Relaxed structures: ScMnFe2C

One point defect at a time was put into ScMnFe2C: C vacancy; Sc-on-Mn antisite. The perfect cell has 40 atoms. Its lattice was held, and the atoms relaxed.

A neutral C vacancy in ScMnFe2C (P4/mmm), 40-atom cell, spin-polarized, relaxed in PBEsol:
{"group": "I4mm", "cell": {"a": 7.612, "c": 15.182}, "sites": [["C", "2a", 0, 0, 0.125], ["C", "2a", 0, 0, 0.3841], ["C", "2a", 0, 0, 0.8658], ["C", "4b", 0, 0.5, 0.125], ["C", "4b", 0, 0.5, 0.375], ["Fe", "8d", 0, 0.2484, 0.625], ["Fe", "8d", 0, 0.2491, 0.125], ["Fe", "8d", 0, 0.2494, 0.8746], ["Fe", "8d", 0, 0.2494, 0.3755], ["Mn", "2a", 0, 0, 0.2535], ["Mn", "2a", 0, 0, 0.5196], ["Mn", "2a", 0, 0, 0.7301], ["Mn", "2a", 0, 0, 0.9964], ["Mn", "4b", 0, 0.5, 0.2503], ["Mn", "4b", 0, 0.5, 0.4997], ["Sc", "8c", 0.2499, 0.2499, 0.5008], ["Sc", "8c", 0.2499, 0.2499, 0.7492]]}

A neutral Sc-on-Mn antisite in ScMnFe2C (P4/mmm), 40-atom cell, spin-polarized, relaxed in PBEsol:
{"group": "I4/mmm", "cell": {"a": 7.612, "c": 15.182}, "sites": [["C", "4e", 0, 0, 0.1214], ["C", "4e", 0, 0, 0.3626], ["C", "8g", 0, 0.5, 0.125], ["Fe", "16n", 0, 0.2498, 0.3707], ["Fe", "16n", 0, 0.2508, 0.1262], ["Mn", "2a", 0, 0, 0], ["Mn", "4c", 0, 0.5, 0], ["Mn", "4d", 0, 0.5, 0.25], ["Mn", "4e", 0, 0, 0.244], ["Sc", "2b", 0, 0, 0.5], ["Sc", "8f", 0.25, 0.25, 0.25], ["Sc", "8h", 0.238, 0.238, 0]]}
